Relaxed structures: Nb3B2

Films of Nb3B2 with (101) faces were cut to different thicknesses. Each has the bulk's composition, and bare surfaces. The in-plane lattice was held at the bulk's, and all atoms relaxed.

The (101) surface of Nb3B2 (P4/mbm), 4.3 Å film, relaxed in r2SCAN:
15
Lattice="6.2076 0 0 0 7.0266 0 0 0 16.9175" pbc="T T F"
Nb 4.293 5.266 6.734
B 0.679 2.167 7
Nb 3.082 2.828 7.053
B 5.526 3.259 7.333
Nb 1.928 0.294 7.577
Nb 5.116 0.956 7.862
B 2.512 4.913 8.144
Nb 0 5.488 8.459
B 3.696 6.063 8.774
Nb 1.092 2.993 9.056
Nb 4.279 3.655 9.341
B 0.681 0.69 9.584
Nb 3.125 1.121 9.865
B 5.529 1.782 9.917
Nb 1.915 5.71 10.184

The (101) surface of Nb3B2 (P4/mbm), 4.3 Å film, relaxed in PBEsol:
15
Lattice="6.1684 0 0 0 6.9797 0 0 0 16.9175" pbc="T T F"
Nb 4.262 5.224 6.744
B 0.678 2.157 7.004
Nb 3.058 2.806 7.063
B 5.49 3.243 7.356
Nb 1.917 0.287 7.576
Nb 5.083 0.95 7.866
B 2.489 4.876 8.147
Nb 0 5.451 8.459
B 3.68 6.026 8.77
Nb 1.085 2.973 9.051
Nb 4.251 3.636 9.341
B 0.678 0.679 9.561
Nb 3.111 1.117 9.854
B 5.491 1.766 9.913
Nb 1.906 5.679 10.174

The (101) surface of Nb3B2 (P4/mbm), 5.8 Å film, relaxed in r2SCAN:
20
Lattice="6.2076 0 0 0 7.0266 0 0 0 18.3607" pbc="T T F"
Nb 4.248 5.258 6.662
B 0.636 2.166 6.913
Nb 2.993 2.837 6.977
B 5.504 3.256 7.298
Nb 1.959 0.315 7.573
Nb 5.16 1.004 7.994
B 2.498 4.954 8.139
Nb 0.008 5.471 8.383
B 3.795 6.082 8.765
Nb 1.134 3.019 9.044
Nb 4.238 3.674 9.317
B 0.691 0.611 9.596
Nb 3.112 1.222 9.978
B 5.602 1.739 10.221
Nb 2.056 5.689 10.366
Nb 5.063 6.378 10.787
B 2.4 3.437 11.063
Nb 6.097 3.856 11.383
B 3.74 4.528 11.448
Nb 1.144 1.435 11.699

The (101) surface of Nb3B2 (P4/mbm), 5.8 Å film, relaxed in PBEsol:
20
Lattice="6.1684 0 0 0 6.9797 0 0 0 18.3607" pbc="T T F"
Nb 4.21 5.21 6.677
B 0.64 2.145 6.929
Nb 2.986 2.816 6.987
B 5.47 3.24 7.319
Nb 1.951 0.305 7.587
Nb 5.123 0.996 8
B 2.474 4.914 8.151
Nb 0.009 5.435 8.387
B 3.772 6.044 8.767
Nb 1.123 2.998 9.041
Nb 4.207 3.651 9.319
B 0.688 0.604 9.594
Nb 3.094 1.213 9.974
B 5.558 1.735 10.21
Nb 2.038 5.652 10.36
Nb 5.035 6.343 10.774
B 2.385 3.408 11.041
Nb 6.07 3.832 11.374
B 3.724 4.503 11.431
Nb 1.126 1.438 11.684

The (101) surface of Nb3B2 (P4/mbm), 7.2 Å film, relaxed in r2SCAN:
25
Lattice="6.2076 0 0 0 7.0266 0 0 0 19.8039" pbc="T T F"
Nb 4.245 5.207 6.661
B 0.608 2.171 6.925
Nb 2.993 2.825 6.995
B 5.446 3.257 7.299
Nb 1.935 0.328 7.583
Nb 5.128 1 7.959
B 2.514 4.924 8.131
Nb 0.026 5.45 8.337
B 3.777 6.081 8.739
Nb 1.1 2.998 9.033
Nb 4.234 3.733 9.423
B 0.668 0.632 9.596
Nb 3.104 1.205 9.902
B 5.539 1.778 10.208
Nb 1.974 5.704 10.381
Nb 5.107 6.439 10.771
B 2.431 3.356 11.065
Nb 6.182 3.988 11.467
B 3.693 4.513 11.673
Nb 1.08 1.41 11.845
Nb 4.273 2.083 12.221
B 0.762 6.18 12.505
Nb 3.214 6.612 12.809
B 5.6 0.239 12.878
Nb 1.963 4.23 13.143

The (101) surface of Nb3B2 (P4/mbm), 7.2 Å film, relaxed in PBEsol:
25
Lattice="6.1684 0 0 0 6.9797 0 0 0 19.8039" pbc="T T F"
Nb 4.212 5.168 6.684
B 0.611 2.156 6.946
Nb 2.981 2.802 7.009
B 5.413 3.239 7.331
Nb 1.928 0.317 7.598
Nb 5.094 0.993 7.976
B 2.492 4.884 8.148
Nb 0.027 5.415 8.346
B 3.754 6.042 8.749
Nb 1.093 2.978 9.04
Nb 4.209 3.708 9.425
B 0.665 0.625 9.597
Nb 3.084 1.197 9.902
B 5.504 1.77 10.207
Nb 1.959 5.666 10.379
Nb 5.075 6.396 10.764
B 2.414 3.333 11.055
Nb 6.141 3.959 11.458
B 3.677 4.49 11.656
Nb 1.074 1.401 11.828
Nb 4.24 2.077 12.206
B 0.755 6.135 12.473
Nb 3.187 6.572 12.795
B 5.557 0.238 12.858
Nb 1.957 4.206 13.12

The (101) surface of Nb3B2 (P4/mbm), 8.7 Å film, relaxed in r2SCAN:
30
Lattice="6.2076 0 0 0 7.0266 0 0 0 21.2471" pbc="T T F"
Nb 4.254 5.224 6.652
B 0.629 2.173 6.921
Nb 3.016 2.863 6.994
B 5.474 3.261 7.3
Nb 1.938 0.318 7.567
Nb 5.135 1.007 7.962
B 2.506 4.945 8.136
Nb 0.031 5.458 8.344
B 3.791 6.088 8.744
Nb 1.109 3.003 9.031
Nb 4.231 3.733 9.392
B 0.66 0.61 9.57
Nb 3.101 1.208 9.865
B 5.557 1.77 10.19
Nb 2.019 5.707 10.411
Nb 5.123 6.474 10.836
B 2.454 3.384 11.057
Nb 6.205 3.947 11.382
B 3.764 4.545 11.677
Nb 1.128 1.421 11.855
Nb 4.213 2.151 12.216
B 0.688 6.093 12.503
Nb 3.135 6.723 12.903
B 5.61 0.209 13.111
Nb 2.032 4.148 13.286
Nb 5.042 4.836 13.68
B 2.37 1.894 13.948
Nb 6.12 2.291 14.253
B 3.733 2.982 14.326
Nb 1.15 6.957 14.595

The (101) surface of Nb3B2 (P4/mbm), 8.7 Å film, relaxed in PBEsol:
30
Lattice="6.1684 0 0 0 6.9797 0 0 0 21.2471" pbc="T T F"
Nb 4.22 5.188 6.682
B 0.631 2.157 6.946
Nb 3.002 2.837 7.013
B 5.439 3.244 7.336
Nb 1.931 0.306 7.588
Nb 5.1 0.999 7.981
B 2.483 4.905 8.156
Nb 0.031 5.423 8.362
B 3.768 6.047 8.761
Nb 1.102 2.982 9.042
Nb 4.204 3.709 9.402
B 0.659 0.603 9.579
Nb 3.084 1.199 9.869
B 5.521 1.762 10.194
Nb 2.004 5.669 10.414
Nb 5.088 6.431 10.833
B 2.436 3.358 11.053
Nb 6.168 3.921 11.379
B 3.743 4.517 11.668
Nb 1.119 1.411 11.845
Nb 4.186 2.138 12.205
B 0.684 6.053 12.486
Nb 3.116 6.677 12.885
B 5.568 0.215 13.091
Nb 2.016 4.121 13.266
Nb 5.015 4.814 13.659
B 2.355 1.876 13.911
Nb 6.086 2.283 14.234
B 3.715 2.963 14.301
Nb 1.136 6.912 14.565
